Computed properties of Be2Zn3CdSe2S2Te2 (P1)

Be2Zn3CdSe2S2Te2 was modelled from MgZn2Se2Te (Cm; itself made from ZnSe by substitution) by replacing 25% of the Zn by Cd in an ordered pattern, then replacing Mg by Be, then replacing 50% of the Se by S in an ordered pattern.

Structure relaxed by r2SCAN in a DFT program. Relaxed separately: the hybrid HSE06 and PBEsol.

Computing times, on virtual CPUs of a shared AMD EPYC server
Method | k-points | One run
r2SCAN | 5×5×4 | 3.3 min on 1 CPU
PBEsol | 5×5×4 | 2.2 min on 1 CPU
r2SCAN+SOC | 5×5×4 | 3.9 min on 6 CPUs
DD-PBE0+SOC | 3×3×2 | 5.2 min on 4 CPUs
HSE06 | 3×3×3 | 94 s on 2 CPUs
One run is the wall time to compute the 12-atom cell from scratch, at fixed geometry with those k-points, plus any analysis of its bands, orbitals and charges, which differs between methods. One run of DD-PBE0+SOC leaves out the run for its permittivity. Semilocal runs correct the energies, forces and stresses of HSE06 for a coarse k-mesh, and a single run's time leaves them out.

Spin-orbit coupling is left out of the properties listed below, though the crystal holds Te. The formation energy's elemental references include the S8 molecule. The HSE06 k-mesh is coarse, which can put its gap about 0.05 eV off.

The crystal is triclinic (P1). Its primitive cell in POSCAR format:
Be2Zn3CdSe2S2Te2
1.0
6.6715 -1.9811 -0.0189
4.2296 1.9783 5.0656
-2.4388 -3.9549 5.0825
Be Cd Zn S Se Te
2 1 3 2 2 2
Direct
0.0229 0.9962 0.9901
0.5143 0.4978 0.4863
0.6503 0.6499 0.9993
0.1503 0.1452 0.4996
0.3214 0.3593 0.016
0.8289 0.8588 0.5178
0.3454 0.6411 0.1451
0.8657 0.1418 0.6412
0.0601 0.2536 0.1214
0.5369 0.7755 0.5956
0.225 0.4554 0.6176
0.7289 0.9757 0.1202

Method | Band gap (eV) | Formation energy (eV/atom) | Volume per atom (Å³) | Mean static permittivity
r2SCAN | 1.94 | −0.737 | 22.34 | 10.0
HSE06 | 2.31 | −0.739 | 22.45 | n/a
PBEsol | 1.40 | −0.587 | 21.80 | 10.4

In r2SCAN the gap is nearly direct in this ordered cell; the valence edge is mainly Te p.

At 0 K, r2SCAN finds no imaginary vibration at the zone centre. Its r2SCAN energy of mixing from Be2Zn3CdSe4Te2 and Be2Zn3CdS4Te2 in the P1 structure is +13 meV/atom.